Cd3SSeTe (Imm2)

The starting structure is that of CdTe (F-43m), with 1/3 of the Te replaced by Se and 1/3 of the Te replaced by S in one ordered arrangement.

The geometry is from PBE (GPAW, 550 eV cutoff) under symmetry constraints. Single-point runs followed with the hybrid HSE06@PBE (GPAW). Values from the machine-learned potential PET-OMAD-S follow a separate relaxation.

Computing times, on virtual CPUs of a shared server
Method | k-points | One run
PBE (GPAW) | 6×6×6 | 10 min on 2 CPUs
HSE06@PBE (GPAW) | 3×3×3 | 7.4 min on 2 CPUs
PET-OMAD-S | n/a | under 1 s on 1 CPU
One run is the wall time to compute the 6-atom cell from scratch, at fixed geometry with those k-points, plus any analysis of its bands, orbitals and charges, which differs between methods.

Spin-orbit coupling is left out of the properties listed below, though the crystal holds Te. The formation energy's elemental references include the S8 molecule.

The crystal is orthorhombic (Imm2). Its primitive cell in extended XYZ format, in Å:
6
Lattice="0 -4.4183 0 -4.417 0 0 2.2085 -2.2092 -9.2958" pbc="T T T"
S 0 -2.209 -7.826
Se 0 -2.209 -1.421
Cd -2.209 -2.209 -9.196
Cd -2.209 -2.209 -2.952
Cd 0 -4.418 -6.444
Te -2.209 -4.418 -4.697

Property | PBE | HSE06@PBE | PET-OMAD-S
Band gap (eV) | 0.46 | 1.18 | n/a
Formation energy (eV/atom) | −0.561 | n/a | −0.504
Volume per atom (Å³) | 30.24 | n/a | 28.84
Bulk modulus (GPa) | 44 | n/a | 49
Harmonic-mean electron mass (m_e) | 0.061 | n/a | n/a
Harmonic-mean hole mass (m_e) | 0.16 | n/a | n/a
Shear modulus (GPa) | 15 | n/a | 15
Highest TO phonon at Γ (cm⁻¹) | 232 | n/a | 247

In PBE the gap is direct. The force field Stillinger-Weber disagrees on the highest TO phonon at Γ, giving 363 cm⁻¹.

At 0 K, PBE finds no imaginary vibration at the zone centre.